EuOs4P12 (Im-3)

The starting structure is that of CeOs4As12 (Im-3), with Ce replaced by Eu, and As replaced by P.

VASP relaxed the atoms and the lattice in PBE+U, with PBE PAW potentials (P, Eu, Os), a 520 eV cutoff, Gaussian smearing of 0.1 eV, U = 6 eV on Eu f and 5×5×5 k-points along the computed cell's own vectors. The spins are collinear and spin–orbit coupling is left out, so no moment has an orbital part. An atom's moment is the part within a sphere round it, so the atoms' moments needn't add up to the cell's.

Computing times, on virtual CPUs of a shared Intel Xeon server
Method | k-points | Work | Runs | Total CPU time
PBE+U (VASP) | 5×5×5 | 1 cell of 17 atoms, relaxed | 2 | 34 min
A total includes any relaxation, mostly from another method's geometry, and further runs for band edges, spin states, other properties or references, whose cells and meshes can differ.

The PBE+U formation energy is against the pure elements, each relaxed by the same method, and has no fitted corrections. In a test on known compounds, such values lay typically 0.05 eV per atom from measured enthalpies, and over 0.18 in one case of ten. It doesn't show whether the crystal is stable against other compounds.

The crystal is cubic (Im-3). Its 17-atom cell in fractional coordinates:
a, b, c = 7.044, 7.044, 7.044 Å; α, β, γ = 109.47°, 109.47°, 109.47°
P 0.7848 0.6415 0.1433
P 0.2152 0.3585 0.8567
P 0.5018 0.3585 0.1433
P 0.4982 0.6415 0.8567
P 0.1433 0.7848 0.6415
P 0.8567 0.2152 0.3585
P 0.1433 0.5018 0.3585
P 0.8567 0.4982 0.6415
P 0.6415 0.1433 0.7848
P 0.3585 0.8567 0.2152
P 0.3585 0.1433 0.5018
P 0.6415 0.8567 0.4982
Eu 0 0 0
Os 0 0 0.5
Os 0 0.5 0
Os 0.5 0 0
Os 0.5 0.5 0.5

Spin moments in μB, in the same order of atoms:
PBE+U: 0.00 0.00 0.00 0.00 0.00 0.00 0.00 0.00 0.00 0.00 0.00 0.00 6.61 −0.02 −0.02 −0.02 −0.02

Property | Method and value
Net spin moment of the 17-atom cell | PBE+U gives 6.82 μB
Formation energy | PBE+U gives −0.558 eV/atom
Volume | PBE+U gives 15.83 Å³ per atom

In PBE+U the state given has parallel spins, and no gap or one of under 0.1 eV. Its spins started with sizes of 7 μB on Eu. The crystal was relaxed from a start with parallel spins. No other order was tried, so the true one is left open. The relaxation kept the symmetry of the atoms and their starting spins. Any distortions of under 0.02 Å were then averaged out.